Pb2Hg2SSe3 (R3m)

This crystal was derived from Pb2Cd2SSe3 (R3m; itself made from CdSe by substitution) by replacing Cd by Hg.

The geometry is from HSE06 (our DFT code, 420 eV cutoff) under symmetry constraints. Single-point runs followed with the hybrid HISS+SOC (our DFT code). Values from r2SCAN (our DFT code) follow a separate relaxation.

Computing times, on virtual CPUs of a shared AMD EPYC server
Method | k-points | One run
HSE06 (our DFT code) | 6×6×6 | 72 s on 8 CPUs
r2SCAN (our DFT code) | 6×6×6 | 95 s on 1 CPU
HISS+SOC (our DFT code) | 4×4×4 | 3.6 min on 8 CPUs
One run is the wall time to compute the 8-atom cell from scratch, at fixed geometry with those k-points, plus any analysis of its bands, orbitals and charges, which differs between methods.

A machine-learned potential finds that this structure, once disturbed, distorts and gains at least 68 meV per atom. The formation energy's elemental references include the S8 molecule. HISS is a doubly range-separated hybrid on PBE, with exact exchange only at middle range.

Property | Method and value
Band gap (eV) | HSE06 gives 0.77, r2SCAN gives 0.38, HISS+SOC gives 0.91
Formation energy (eV/atom) | HSE06 gives −0.326, r2SCAN gives −0.332
Volume per atom (Å³) | HSE06 gives 33.06, r2SCAN gives 32.94
Harmonic-mean electron mass (m_e) | r2SCAN gives 0.123
Harmonic-mean hole mass (m_e) | r2SCAN gives 0.58

In HSE06 the gap is indirect. SG4 in the program VASP disagrees on the formation energy, giving −0.191 eV/atom. Local-orbital PBEsol in the program CP2K disagrees on the band gap, giving 0.13 eV. mBJ in the program VASP has no result, as it failed a test of convergence.

At 0 K, PBEsol in our DFT code finds a vibration that is very soft or unstable.

data_Pb2Hg2SSe3
_symmetry_space_group_name_H-M 'R3m'
_symmetry_Int_Tables_number 160
_cell_length_a 4.315
_cell_length_b 4.315
_cell_length_c 49.22
_cell_angle_alpha 90
_cell_angle_beta 90
_cell_angle_gamma 120
loop_
_atom_site_label
_atom_site_fract_x
_atom_site_fract_y
_atom_site_fract_z
S1 0 0 0.0739
Se1 0 0 0.3126
Se2 0 0 0.5508
Se3 0 0 0.8107
Hg1 0 0 0.4935
Hg2 0 0 0.7536
Pb1 0 0 0.0087
Pb2 0 0 0.2462